Relaxed structures from a DFT study of interstitial Cu in Si2ON2 (Cmc21)

They can include metastable forms and reference structures, such as a clean host or a free molecule. Learned potentials proposed many of the starting structures, and made any amorphous part.

A periodic cell (CuN32O16Si32, charge +3), relaxed in HSE06:
81
Lattice="8.8846 -5.5009 0 -8.8846 -5.5009 0 0 -5.5009 -9.712" pbc="T T T"
Si 2.827 -7.458 -9.71
Si -2.887 -7.416 -9.707
O 0.03 -15.209 -9.498
O 4.432 -12.547 -9.454
O -0.008 -9.831 -9.459
O -4.474 -12.649 -9.41
Cu -0.359 -13.218 -9.205
N 1.8 -11.778 -8.985
N -6.964 -11.701 -8.954
N -1.847 -11.74 -8.975
N 2.477 -8.973 -8.954
N -2.525 -8.94 -8.952
N 2.524 -14.451 -8.945
N -2.325 -14.346 -8.938
N 6.951 -11.668 -8.948
Si 1.575 -11.853 -7.252
Si -6.002 -9.1 -7.262
Si -2.881 -9.052 -7.271
Si 2.881 -9.099 -7.29
Si -1.555 -6.322 -7.262
Si 1.579 -6.348 -7.266
Si -1.602 -11.797 -7.212
O 4.473 -9.42 -7.169
Si 6.04 -9.064 -7.25
O -0.022 -12.183 -7.056
O -4.435 -9.39 -7.006
O 0.006 -6.648 -7.033
N 2.482 -13.094 -6.519
N -2.525 -13.048 -6.515
N 1.978 -10.351 -6.527
N -6.927 -10.341 -6.522
N -1.951 -10.29 -6.523
N 6.964 -10.299 -6.522
N 2.507 -7.596 -6.531
N -2.493 -7.549 -6.525
Si 1.576 -10.193 -4.851
Si -2.872 -7.404 -4.85
Si -1.57 -10.155 -4.842
Si -6.008 -7.438 -4.845
Si 2.858 -7.439 -4.85
Si 5.992 -7.409 -4.83
Si -1.552 -4.655 -4.84
Si 1.576 -4.684 -4.85
O 0.005 -9.872 -4.633
O -4.441 -7.101 -4.614
O 4.424 -7.12 -4.585
O 0.013 -4.341 -4.604
N -1.966 -11.664 -4.094
N 1.944 -11.703 -4.099
N -6.377 -8.953 -4.095
N -2.484 -8.912 -4.093
N 2.488 -8.949 -4.1
N 6.403 -8.916 -4.093
N -1.939 -6.168 -4.098
N 1.918 -6.207 -4.097
Si -2.892 -9.079 -2.441
Si 2.877 -9.101 -2.438
Si -7.314 -6.351 -2.432
Si 1.561 -6.357 -2.425
Si -1.576 -6.322 -2.436
Si 7.311 -6.334 -2.431
Si -2.875 -3.575 -2.428
Si 2.865 -3.605 -2.424
O -0.007 -12.124 -2.169
O -4.446 -9.408 -2.16
O 4.446 -9.396 -2.183
O -0.016 -6.679 -2.099
N -1.959 -10.315 -1.669
N 1.973 -10.35 -1.669
N -6.406 -7.597 -1.665
N -2.516 -7.563 -1.674
N 2.475 -7.604 -1.665
N 6.395 -7.571 -1.658
N 1.944 -4.852 -1.668
N -1.962 -4.824 -1.662
Si -2.936 -7.393 -0.037
Si 2.885 -7.446 -0.008
Si -7.245 -4.691 -0.007
Si 1.545 -4.689 -0.013
Si 7.332 -4.707 -0.028
Si -1.564 -4.625 -0.015

A periodic cell (CuN32O16Si32, charge -5), relaxed in HSE06:
81
Lattice="8.8846 -5.5009 0 -8.8846 -5.5009 0 0 -5.5009 -9.712" pbc="T T T"
Si -2.966 -12.952 -9.696
Si 1.56 -10.197 -9.675
Si -2.808 -7.405 -9.681
Si 2.798 -7.378 -9.696
Si 1.456 -15.5 -9.619
O 4.525 -12.402 -9.571
Si -1.623 -10.239 -9.582
Si -1.318 -15.528 -9.519
O -4.519 -12.487 -9.499
O -0.022 -9.889 -9.433
N -6.027 -8.966 -9.209
N -1.902 -11.813 -8.965
N -7.05 -11.677 -8.968
N 1.983 -11.701 -8.973
N 6.101 -9.005 -9.027
N 2.478 -8.924 -8.954
N -2.562 -8.951 -8.917
N -1.839 -6.215 -8.937
Cu 0.173 -14.448 -8.007
Si -1.102 -12.661 -7.577
Si -6.332 -9.005 -7.44
Si 1.479 -11.955 -7.298
Si 2.841 -9.092 -7.268
Si 5.998 -9.118 -7.303
Si -1.585 -6.335 -7.261
Si 1.509 -6.281 -7.284
Si -3.053 -9.091 -7.214
O -4.648 -9.224 -7.099
O 4.413 -9.353 -6.989
O -0.029 -6.679 -6.889
O -0.065 -11.626 -6.825
N -2.445 -13.149 -6.517
N 2.512 -13.019 -6.456
N 2 -10.361 -6.536
N 6.811 -10.386 -6.455
N 2.437 -7.579 -6.533
N -2.575 -7.529 -6.497
N -6.807 -10.413 -6.428
N -2.243 -10.268 -6.428
Si -1.645 -10.178 -4.923
Si 1.539 -10.196 -4.896
Si 2.859 -7.445 -4.871
Si 6.059 -7.402 -4.885
Si -6.008 -7.422 -4.827
Si -2.869 -7.45 -4.81
Si -1.595 -4.69 -4.837
Si 1.602 -4.702 -4.845
O -0.032 -9.862 -4.653
O 4.448 -7.163 -4.655
O 0.003 -4.414 -4.642
O -4.44 -7.141 -4.478
N -1.971 -11.671 -4.056
N 1.946 -11.679 -4.083
N -6.442 -8.925 -4.061
N 2.465 -8.945 -4.103
N 6.466 -8.905 -4.063
N 1.957 -6.201 -4.068
N -2.45 -8.914 -4.006
N -1.97 -6.176 -4.039
Si -2.875 -9.125 -2.36
Si 2.894 -9.102 -2.42
Si -7.296 -6.271 -2.401
Si -1.608 -6.347 -2.365
Si 1.563 -6.344 -2.413
Si 7.295 -6.264 -2.377
Si -2.8 -3.567 -2.398
Si 2.825 -3.573 -2.403
O 4.498 -9.333 -2.282
O 0.005 -12.066 -2.198
O -4.491 -9.382 -2.203
O -0.015 -6.648 -2.181
N -6.461 -7.591 -1.65
N -2.559 -7.576 -1.652
N 2.548 -7.541 -1.727
N 1.908 -4.825 -1.653
N -2.08 -10.374 -1.558
N 2.126 -10.378 -1.634
N 6.489 -7.602 -1.631
N -1.964 -4.844 -1.593
O 0.043 -9.508 -0.72
Si 2.987 -7.403 -0.059

A periodic cell (CuN32O16Si32, charge -4, net moment 1 μB), relaxed in HSE06:
81
Lattice="8.8846 -5.5009 0 -8.8846 -5.5009 0 0 -5.5009 -9.712" pbc="T T T"
Si 1.562 -10.158 -9.674
Si -2.823 -7.452 -9.7
Si 2.841 -7.372 -9.706
Si 1.343 -15.545 -9.576
Si -1.604 -10.263 -9.603
Si 7.477 -10.103 -9.619
O -4.475 -12.495 -9.5
O 4.503 -12.485 -9.532
O -0.016 -9.864 -9.438
N 2.667 -14.423 -9.073
N -1.844 -11.844 -8.99
N -7.01 -11.685 -8.977
N 6.133 -9.023 -9.041
N -1.853 -6.251 -8.973
N 1.99 -11.656 -8.927
N -2.562 -8.989 -8.934
N 2.497 -8.906 -8.943
Cu -0.007 -14.664 -7.928
Si -1.067 -12.695 -7.581
Si 6.031 -9.106 -7.312
Si -6.175 -9.031 -7.347
Si 2.885 -9.013 -7.26
Si -1.56 -6.331 -7.294
Si 1.503 -6.245 -7.309
Si 1.587 -11.756 -7.244
Si -2.959 -9.099 -7.224
O -4.569 -9.216 -7.057
O 4.442 -9.325 -6.997
O 0.011 -11.652 -6.9
O -0.013 -6.697 -6.898
N -2.434 -13.132 -6.523
N 2.428 -13.03 -6.485
N 6.835 -10.387 -6.477
N -2.164 -10.29 -6.461
N 2.055 -10.278 -6.479
N -2.539 -7.53 -6.529
N 2.462 -7.519 -6.526
N -6.815 -10.37 -6.427
Si -1.631 -10.188 -4.932
Si 2.874 -7.41 -4.858
Si 6.062 -7.407 -4.894
Si 1.552 -10.143 -4.84
Si -2.875 -7.463 -4.849
Si -6.044 -7.404 -4.836
Si -1.612 -4.704 -4.842
Si 1.581 -4.688 -4.829
O -0.026 -9.849 -4.649
O -4.461 -7.146 -4.581
O 4.461 -7.143 -4.643
O -0.015 -4.431 -4.636
N -1.941 -11.689 -4.076
N 1.953 -11.646 -4.07
N -6.476 -8.895 -4.065
N 2.463 -8.897 -4.062
N 6.431 -8.925 -4.076
N -1.99 -6.195 -4.059
N 1.978 -6.171 -4.05
N -2.478 -8.933 -4.04
Si -2.899 -9.138 -2.396
Si 2.873 -9.088 -2.381
Si -1.612 -6.365 -2.388
Si -7.299 -6.254 -2.381
Si 1.56 -6.333 -2.399
Si 7.288 -6.299 -2.398
Si -2.822 -3.594 -2.406
Si 2.811 -3.559 -2.409
O 0.002 -12.065 -2.189
O -4.51 -9.382 -2.232
O 4.473 -9.336 -2.236
O -0.017 -6.652 -2.204
N -6.445 -7.574 -1.653
N -2.554 -7.603 -1.677
N 2.517 -7.538 -1.668
N -2.134 -10.414 -1.593
N 2.087 -10.353 -1.591
N 6.475 -7.627 -1.648
N -1.97 -4.867 -1.608
N 1.903 -4.811 -1.644
O -0.033 -9.531 -0.73
Si -2.925 -7.465 -0.003
Si 2.941 -7.395 -0.005

A periodic cell (CuN32O16Si32, charge +3, net moment 2 μB), relaxed in HSE06:
81
Lattice="8.8846 -5.5009 0 -8.8846 -5.5009 0 0 -5.5009 -9.712" pbc="T T T"
Si -2.885 -7.399 -9.71
Si 2.826 -7.442 -9.71
O 0.026 -15.167 -9.502
O -0.004 -9.814 -9.465
O -4.479 -12.598 -9.422
O 4.43 -12.544 -9.45
Cu -0.404 -13.221 -9.194
N 1.791 -11.774 -8.999
N -6.986 -11.693 -8.963
N -1.83 -11.728 -8.986
N 6.956 -11.652 -8.957
N 2.49 -8.964 -8.968
N -2.518 -8.923 -8.956
N 2.514 -14.439 -8.949
N -2.313 -14.313 -8.944
Si 1.574 -11.841 -7.268
Si -5.998 -9.09 -7.271
Si 2.885 -9.088 -7.303
Si -2.876 -9.036 -7.277
Si 6.043 -9.042 -7.258
Si -1.566 -6.301 -7.27
Si 1.565 -6.34 -7.276
Si -1.606 -11.781 -7.218
O 4.476 -9.392 -7.157
O -0.025 -12.195 -7.08
O -4.434 -9.384 -7.018
O -0.003 -6.629 -7.023
N 2.482 -13.083 -6.524
N -2.527 -13.027 -6.514
N -6.923 -10.333 -6.523
N -1.947 -10.278 -6.526
N 1.971 -10.34 -6.54
N 6.961 -10.281 -6.527
N 2.495 -7.588 -6.536
N -2.502 -7.532 -6.53
Si 1.572 -10.179 -4.869
Si -5.999 -7.43 -4.858
Si -2.864 -7.393 -4.857
Si 2.858 -7.431 -4.861
Si 1.562 -4.684 -4.857
Si -1.575 -10.146 -4.846
Si 5.988 -7.397 -4.833
Si -1.564 -4.641 -4.849
O 0.005 -9.88 -4.629
O -4.44 -7.109 -4.604
O 4.418 -7.108 -4.593
O 0.006 -4.338 -4.601
N 1.959 -11.69 -4.1
N -1.977 -11.65 -4.097
N -6.397 -8.939 -4.096
N -2.475 -8.896 -4.095
N 2.483 -8.944 -4.105
N 6.401 -8.901 -4.095
N -1.946 -6.151 -4.099
N 1.919 -6.199 -4.098
Si -2.88 -9.066 -2.44
Si 2.877 -9.092 -2.437
Si -7.321 -6.343 -2.424
Si -1.585 -6.302 -2.433
Si 1.555 -6.349 -2.423
Si 7.301 -6.323 -2.434
Si -2.877 -3.557 -2.427
Si 2.869 -3.594 -2.418
O -0.011 -12.128 -2.194
O -4.442 -9.397 -2.184
O 4.443 -9.396 -2.196
O -0.022 -6.673 -2.103
N -1.95 -10.303 -1.675
N 1.965 -10.338 -1.675
N -6.407 -7.587 -1.67
N 2.477 -7.593 -1.671
N 6.381 -7.553 -1.663
N -2.52 -7.547 -1.676
N -1.958 -4.803 -1.667
N 1.947 -4.842 -1.674
Si -2.947 -7.375 -0.04
Si 2.886 -7.435 -0.012
Si -7.255 -4.68 -0.01
Si 1.547 -4.677 -0.014
Si 7.32 -4.689 -0.032
Si -1.559 -4.609 -0.02

A periodic cell (CuN32O16Si32, charge +2, net moment 1 μB), relaxed in DD-RSH-CAM:
81
Lattice="8.8846 -5.5009 0 -8.8846 -5.5009 0 0 -5.5009 -9.712" pbc="T T T"
O 0.003 -15.164 -9.568
Cu -0.004 -12.861 -9.559
O -4.444 -12.611 -9.478
O 4.449 -12.61 -9.48
O 0.003 -9.876 -9.526
N -1.77 -11.781 -9.013
N 1.777 -11.78 -9.012
N -6.953 -11.674 -8.956
N 6.959 -11.673 -8.956
N -2.484 -8.944 -8.954
N 2.489 -8.944 -8.953
N -2.45 -14.42 -8.941
N 2.458 -14.421 -8.941
Si -6.008 -9.081 -7.267
Si -2.865 -9.064 -7.28
Si 2.87 -9.065 -7.279
Si 6.013 -9.081 -7.268
Si -1.566 -6.316 -7.273
Si 1.57 -6.316 -7.273
Si -1.576 -11.835 -7.24
Si 1.581 -11.835 -7.242
O 0.002 -12.155 -7.081
O -4.436 -9.344 -7.09
O 4.441 -9.346 -7.093
O 0.002 -6.576 -7.061
N -2.488 -13.075 -6.522
N 2.492 -13.075 -6.522
N -6.904 -10.327 -6.512
N -1.978 -10.337 -6.538
N 1.983 -10.338 -6.537
N 6.909 -10.326 -6.512
N -2.456 -7.577 -6.524
N 2.461 -7.577 -6.524
Si -1.573 -10.194 -4.861
Si 1.579 -10.193 -4.86
Si -2.847 -7.435 -4.857
Si 2.851 -7.436 -4.857
Si -5.989 -7.433 -4.848
Si 5.994 -7.432 -4.848
Si -1.568 -4.674 -4.849
Si 1.573 -4.675 -4.848
O 0.003 -9.943 -4.679
O -4.417 -7.165 -4.644
O 4.422 -7.166 -4.643
O 0.003 -4.407 -4.632
N -1.988 -11.681 -4.096
N 1.994 -11.682 -4.097
N -6.404 -8.928 -4.093
N -2.445 -8.93 -4.096
N 2.451 -8.93 -4.095
N 6.41 -8.928 -4.093
N -1.942 -6.185 -4.081
N 1.947 -6.186 -4.081
Si -2.855 -9.093 -2.445
Si 2.86 -9.093 -2.444
Si -7.309 -6.337 -2.441
Si -1.587 -6.316 -2.424
Si 1.59 -6.316 -2.424
Si 7.314 -6.337 -2.44
Si -2.881 -3.563 -2.437
Si 2.886 -3.564 -2.437
O 0.003 -12.093 -2.224
O -4.427 -9.325 -2.21
O 4.432 -9.323 -2.211
O 0.001 -6.62 -2.04
N -1.974 -10.343 -1.668
N 1.98 -10.345 -1.668
N -6.416 -7.583 -1.658
N 6.421 -7.583 -1.658
N -1.998 -4.831 -1.663
N 2.002 -4.832 -1.663
N -2.426 -7.605 -1.646
N 2.428 -7.605 -1.645
Si -2.906 -7.459 -0.015
Si 2.91 -7.459 -0.016
Si -7.294 -4.68 -0.019
Si 7.301 -4.681 -0.02
Si -1.565 -4.645 -0.026
Si 1.57 -4.645 -0.025
Si -2.851 -1.921 -0.002
Si 2.856 -1.923 -0.002

A periodic cell (CuN32O16Si32, net moment 1 μB), relaxed in DD-RSH-CAM:
81
Lattice="8.8846 -5.5009 0 -8.8846 -5.5009 0 0 -5.5009 -9.712" pbc="T T T"
Cu 0.002 -12.958 -9.68
Si -7.301 -10.202 -9.705
Si -1.579 -10.172 -9.711
Si 1.584 -10.172 -9.711
Si 7.306 -10.202 -9.705
Si -2.882 -7.435 -9.707
Si 2.887 -7.435 -9.708
O -4.424 -12.678 -9.506
O 4.429 -12.678 -9.506
O 0.003 -9.909 -9.5
O 0.003 -15.611 -9.434
N -2.47 -14.44 -8.946
N 2.476 -14.44 -8.946
N -6.856 -11.68 -8.935
N -1.982 -11.669 -8.933
N 1.987 -11.669 -8.932
N 6.861 -11.68 -8.936
N -2.468 -8.927 -8.942
N 2.474 -8.927 -8.942
Si -1.583 -11.808 -7.262
Si 1.587 -11.808 -7.262
Si -6.02 -9.072 -7.28
Si -2.87 -9.062 -7.278
Si 2.875 -9.062 -7.278
Si 6.025 -9.072 -7.281
Si -1.576 -6.322 -7.289
Si 1.581 -6.322 -7.289
O -4.444 -9.32 -7.066
O 4.449 -9.32 -7.067
O 0.002 -6.593 -7.101
O 0.002 -12.033 -7.049
N -2.446 -13.081 -6.514
N 2.451 -13.081 -6.514
N -6.904 -10.33 -6.52
N -1.996 -10.322 -6.508
N 2.001 -10.322 -6.508
N 6.909 -10.329 -6.52
N -2.455 -7.577 -6.512
N 2.459 -7.577 -6.511
Si -1.575 -10.176 -4.85
Si 1.58 -10.176 -4.85
Si -6.026 -7.433 -4.852
Si -2.873 -7.431 -4.856
Si 2.878 -7.431 -4.857
Si 6.032 -7.432 -4.852
Si -1.576 -4.682 -4.86
Si 1.582 -4.682 -4.86
O 0.003 -9.914 -4.66
O -4.45 -7.182 -4.661
O 4.456 -7.182 -4.661
O 0.003 -4.444 -4.659
N -1.979 -11.67 -4.086
N 1.984 -11.67 -4.086
N -6.436 -8.919 -4.085
N -2.456 -8.919 -4.085
N 2.461 -8.919 -4.085
N 6.442 -8.919 -4.085
N -2.015 -6.16 -4.095
N 2.02 -6.16 -4.095
Si -2.866 -9.07 -2.428
Si 2.871 -9.07 -2.428
Si -7.306 -6.321 -2.425
Si -1.588 -6.311 -2.446
Si 1.592 -6.311 -2.446
Si 7.311 -6.321 -2.425
Si -2.862 -3.566 -2.429
Si 2.867 -3.566 -2.429
O 0.002 -6.553 -2.341
O 0.002 -12.092 -2.227
O -4.443 -9.343 -2.231
O 4.447 -9.343 -2.23
N -1.976 -10.328 -1.658
N 1.981 -10.328 -1.658
N -6.416 -7.577 -1.655
N -2.486 -7.562 -1.68
N 2.491 -7.562 -1.68
N 6.421 -7.577 -1.655
N -1.976 -4.824 -1.659
N 1.981 -4.824 -1.659
Si -2.853 -7.443 -0.006
Si 2.858 -7.443 -0.006

A periodic cell (CuN32O16Si32, charge -1), relaxed in DD-RSH-CAM:
81
Lattice="8.8846 -5.5009 0 -8.8846 -5.5009 0 0 -5.5009 -9.712" pbc="T T T"
Si -2.872 -12.904 -9.709
Si 2.862 -12.903 -9.709
Si -1.59 -10.202 -9.709
Si 1.581 -10.199 -9.707
O -0.006 -15.401 -9.542
O -4.459 -12.689 -9.538
O 4.45 -12.692 -9.538
O -0.005 -9.951 -9.519
N -2.452 -14.421 -8.96
N 2.436 -14.416 -8.956
N -6.91 -11.677 -8.957
N 6.901 -11.678 -8.957
N -2.447 -8.919 -8.957
N 2.438 -8.917 -8.954
N -2.032 -11.647 -8.933
N 2.026 -11.644 -8.932
Cu 0.005 -13.51 -8.499
Si -6.029 -9.054 -7.283
Si -2.858 -9.112 -7.295
Si 2.848 -9.109 -7.292
Si 6.019 -9.055 -7.286
Si -1.59 -6.333 -7.288
Si 1.578 -6.33 -7.289
Si -1.336 -11.932 -7.247
Si 1.33 -11.927 -7.245
O -4.452 -9.327 -7.126
O 4.442 -9.323 -7.121
O -0.006 -6.577 -7.106
N -1.972 -10.352 -6.555
N 1.964 -10.351 -6.553
N -2.446 -13.092 -6.514
N 2.439 -13.088 -6.514
N -6.899 -10.338 -6.53
N 6.887 -10.34 -6.531
N -2.468 -7.593 -6.532
N 2.456 -7.59 -6.532
O -0.004 -11.771 -6.234
Si -1.537 -10.195 -4.906
Si 1.53 -10.191 -4.904
Si -2.876 -7.452 -4.87
Si 2.867 -7.451 -4.871
Si -6.036 -7.426 -4.872
Si 6.028 -7.426 -4.873
Si -1.586 -4.688 -4.87
Si 1.576 -4.686 -4.868
O -4.452 -7.185 -4.661
O 4.443 -7.183 -4.664
O -0.005 -4.445 -4.673
O -0.004 -9.792 -4.551
N -1.99 -11.667 -4.094
N 1.984 -11.664 -4.095
N -6.442 -8.923 -4.094
N -2.471 -8.941 -4.113
N 2.462 -8.939 -4.11
N 6.431 -8.926 -4.097
N -1.999 -6.179 -4.101
N 1.991 -6.178 -4.102
Si -2.874 -9.064 -2.457
Si 2.864 -9.063 -2.453
Si -7.31 -6.313 -2.45
Si -1.586 -6.32 -2.44
Si 1.576 -6.318 -2.441
Si 7.301 -6.314 -2.449
Si -2.862 -3.568 -2.44
Si 2.852 -3.568 -2.438
O -0.004 -12.053 -2.227
O -4.453 -9.318 -2.241
O 4.443 -9.318 -2.238
O -0.005 -6.58 -2.245
N -2.007 -10.33 -1.673
N 1.995 -10.329 -1.672
N -6.445 -7.578 -1.673
N -2.462 -7.58 -1.667
N 2.452 -7.577 -1.667
N 6.436 -7.58 -1.673
N -1.988 -4.829 -1.673
N 1.977 -4.828 -1.671
Si -7.286 -4.695 -0.022
Si 7.274 -4.697 -0.023
Si -2.859 -1.945 -0.013
Si 2.851 -1.944 -0.013

A periodic cell (CuN32O16Si32, charge -2, net moment 1 μB), relaxed in DD-RSH-CAM:
81
Lattice="8.8846 -5.5009 0 -8.8846 -5.5009 0 0 -5.5009 -9.712" pbc="T T T"
Si -2.848 -12.901 -9.707
Si 2.839 -12.9 -9.708
O -0.004 -9.854 -9.652
O -0.005 -15.456 -9.567
O -4.446 -12.698 -9.546
O 4.438 -12.7 -9.545
N -2.458 -14.433 -8.967
N 2.445 -14.43 -8.965
N -6.896 -11.686 -8.958
N -1.978 -11.667 -8.958
N 1.972 -11.665 -8.958
N 6.888 -11.687 -8.957
N -2.455 -8.935 -8.954
N 2.447 -8.933 -8.953
Cu -0.001 -13.642 -8.369
Si -2.848 -9.117 -7.285
Si 2.838 -9.116 -7.283
Si -6.037 -9.017 -7.282
Si 6.027 -9.018 -7.283
Si -1.595 -6.323 -7.291
Si 1.585 -6.322 -7.291
Si -1.17 -11.875 -7.232
Si 1.161 -11.872 -7.232
O -4.452 -9.303 -7.112
O 4.441 -9.303 -7.111
O -0.005 -6.556 -7.119
N -2.416 -13.054 -6.536
N 2.406 -13.053 -6.536
N -6.889 -10.329 -6.535
N -1.931 -10.328 -6.54
N 1.922 -10.328 -6.538
N 6.878 -10.33 -6.536
N -2.462 -7.586 -6.535
N 2.452 -7.584 -6.536
O -0.006 -11.916 -5.942
Si -1.519 -10.206 -4.895
Si 1.512 -10.203 -4.893
Si -2.88 -7.455 -4.877
Si 2.871 -7.454 -4.878
Si -6.053 -7.415 -4.902
Si 6.044 -7.416 -4.901
Si -1.59 -4.683 -4.878
Si 1.58 -4.682 -4.877
O -4.459 -7.197 -4.687
O 4.451 -7.196 -4.687
O -0.005 -4.465 -4.68
O -0.004 -9.77 -4.494
N -2.026 -11.653 -4.076
N 2.018 -11.652 -4.077
N -6.45 -8.915 -4.102
N -2.466 -8.937 -4.115
N 2.459 -8.935 -4.112
N 6.44 -8.917 -4.102
N -2.012 -6.174 -4.109
N 2.003 -6.173 -4.109
Si -2.869 -9.064 -2.463
Si 2.86 -9.063 -2.46
Si -7.305 -6.316 -2.45
Si -1.591 -6.319 -2.447
Si 1.582 -6.317 -2.449
Si 7.295 -6.317 -2.449
Si -2.861 -3.567 -2.449
Si 2.852 -3.566 -2.449
O -4.45 -9.311 -2.256
O 4.441 -9.311 -2.255
O -0.005 -6.567 -2.272
O -0.005 -12.052 -2.239
N -2.014 -10.335 -1.673
N 2.003 -10.334 -1.672
N -6.445 -7.583 -1.669
N -2.456 -7.585 -1.674
N 2.446 -7.583 -1.674
N 6.436 -7.585 -1.668
N -2.009 -4.836 -1.683
N 1.999 -4.835 -1.683
Si -7.278 -4.705 -0.024
Si -1.575 -4.709 -0.004
Si 1.567 -4.707 -0.004
Si 7.268 -4.706 -0.024
Si -2.871 -1.961 -0.009
Si 2.862 -1.96 -0.009

A periodic cell (CuN32O16Si32, charge -3), relaxed in DD-RSH-CAM:
81
Lattice="8.8846 -5.5009 0 -8.8846 -5.5009 0 0 -5.5009 -9.712" pbc="T T T"
Si -2.877 -12.982 -9.707
Si 2.873 -12.916 -9.688
Si 7.465 -10.153 -9.688
Si 1.575 -10.15 -9.684
Si -2.831 -7.477 -9.695
Si 2.853 -7.376 -9.711
Si 1.283 -15.6 -9.638
Si -1.585 -10.275 -9.618
O 4.463 -12.681 -9.528
O -4.449 -12.62 -9.52
O -0.002 -9.918 -9.499
N -1.843 -11.838 -8.968
N -6.968 -11.662 -8.972
N 6.975 -11.733 -8.963
N 6.296 -9.01 -8.977
N 2.403 -14.376 -8.941
N 2.029 -11.62 -8.907
N -2.488 -8.986 -8.92
N 2.46 -8.882 -8.933
Cu -0.037 -14.74 -7.837
Si -1.042 -12.663 -7.56
Si 6.009 -9.096 -7.282
Si -6.065 -9.012 -7.294
Si 2.871 -8.976 -7.264
Si -1.57 -6.337 -7.29
Si 1.487 -6.242 -7.321
Si 1.635 -11.708 -7.232
Si -2.889 -9.105 -7.228
O -4.509 -9.257 -7.119
O 4.429 -9.277 -7.055
O 0.066 -11.65 -6.929
O -0.023 -6.693 -6.938
N -2.417 -13.136 -6.513
N 2.446 -13.021 -6.485
N 6.848 -10.374 -6.49
N -6.937 -10.275 -6.494
N 2.083 -10.246 -6.455
N -2.531 -7.538 -6.52
N 2.454 -7.485 -6.517
N -2.124 -10.284 -6.437
Si -1.612 -10.197 -4.907
Si 2.877 -7.399 -4.851
Si 6.057 -7.419 -4.891
Si 1.559 -10.133 -4.824
Si -2.876 -7.472 -4.844
Si -6.042 -7.4 -4.826
Si -1.625 -4.711 -4.837
Si 1.551 -4.668 -4.838
O 4.461 -7.181 -4.671
O -0.013 -9.9 -4.638
O -4.462 -7.205 -4.609
O -0.034 -4.47 -4.64
N -1.968 -11.695 -4.071
N 1.987 -11.63 -4.061
N -6.502 -8.885 -4.07
N 2.442 -8.873 -4.051
N 6.427 -8.934 -4.07
N -2.027 -6.19 -4.056
N 2.008 -6.137 -4.061
N -2.448 -8.929 -4.038
Si -2.892 -9.124 -2.406
Si 2.859 -9.067 -2.379
Si -1.61 -6.357 -2.397
Si -7.306 -6.253 -2.385
Si 1.567 -6.31 -2.408
Si 7.278 -6.312 -2.405
Si -2.842 -3.592 -2.402
Si 2.819 -3.542 -2.418
O -4.5 -9.308 -2.265
O -0.012 -6.572 -2.251
O -0.004 -12.024 -2.215
O 4.453 -9.28 -2.235
N -6.46 -7.567 -1.65
N -2.493 -7.621 -1.658
N -2.175 -10.431 -1.608
N 2.085 -10.346 -1.594
N 6.483 -7.635 -1.637
N 2.459 -7.547 -1.636
N -2.013 -4.879 -1.604
N 1.955 -4.81 -1.642
O -0.067 -9.573 -0.746

A periodic cell (CuN32O16Si32, charge -4, net moment 1 μB), relaxed in DD-RSH-CAM:
81
Lattice="8.8846 -5.5009 0 -8.8846 -5.5009 0 0 -5.5009 -9.712" pbc="T T T"
Si 2.899 -12.923 -9.696
Si 1.588 -10.158 -9.678
Si -2.837 -7.519 -9.707
O 4.479 -12.655 -9.565
O -4.457 -12.542 -9.565
Si -1.578 -10.304 -9.615
Si 7.357 -10.182 -9.603
Si -7.498 -10.128 -9.546
O 0.005 -9.94 -9.489
N 2.523 -14.389 -8.952
N -1.831 -11.876 -8.986
N 6.933 -11.785 -8.965
N -6.954 -11.708 -9.02
N 6.129 -9.019 -9.018
N 2.039 -11.635 -8.914
N -2.492 -9.021 -8.93
N 2.481 -8.896 -8.947
Cu -0.073 -14.838 -7.823
Si -1.027 -12.741 -7.59
Si 1.35 -6.006 -7.417
Si 5.968 -9.094 -7.292
Si -6.036 -9.002 -7.273
Si 2.822 -8.913 -7.252
Si -1.59 -6.292 -7.297
Si 1.645 -11.713 -7.236
Si -2.862 -9.091 -7.224
O -4.47 -9.209 -7.104
O 4.386 -9.207 -7.017
O 0.074 -11.725 -6.945
O -0.063 -6.669 -6.893
N -2.396 -13.148 -6.52
N 2.478 -12.999 -6.477
N 2.051 -10.233 -6.474
N -2.518 -7.533 -6.515
N 2.377 -7.437 -6.542
N 6.723 -10.393 -6.448
N -6.744 -10.296 -6.398
N -2.089 -10.275 -6.45
Si -1.607 -10.2 -4.911
Si 2.852 -7.372 -4.908
Si 6.053 -7.418 -4.901
Si 1.562 -10.116 -4.833
Si -2.866 -7.468 -4.848
Si -6.034 -7.389 -4.815
Si -1.628 -4.715 -4.846
Si 1.585 -4.668 -4.829
O 4.454 -7.184 -4.707
O -0.024 -4.479 -4.706
O -0.012 -9.913 -4.62
O -4.452 -7.203 -4.588
N -1.98 -11.69 -4.068
N 2.002 -11.609 -4.063
N -6.517 -8.863 -4.05
N 2.439 -8.852 -4.066
N 6.447 -8.926 -4.07
N -2.447 -8.933 -4.042
N -2.008 -6.193 -4.048
N 2.014 -6.132 -4.037
Si -2.893 -9.128 -2.41
Si 2.862 -9.053 -2.397
Si -1.603 -6.362 -2.394
Si 1.574 -6.31 -2.403
Si 7.286 -6.306 -2.402
Si -7.297 -6.234 -2.383
Si -2.83 -3.593 -2.413
Si 2.816 -3.537 -2.417
O -4.502 -9.317 -2.267
O 4.462 -9.273 -2.255
O 0.002 -12.025 -2.241
O -0.007 -6.583 -2.232
N -6.452 -7.563 -1.664
N -2.496 -7.625 -1.67
N -2.158 -10.419 -1.603
N 2.08 -10.318 -1.608
N 6.497 -7.642 -1.644
N 2.467 -7.541 -1.637
N -2.005 -4.882 -1.607
N 1.953 -4.807 -1.637
O -0.06 -9.733 -0.537
Si -2.91 -7.479 -0.013
Si 2.865 -1.896 -0.017
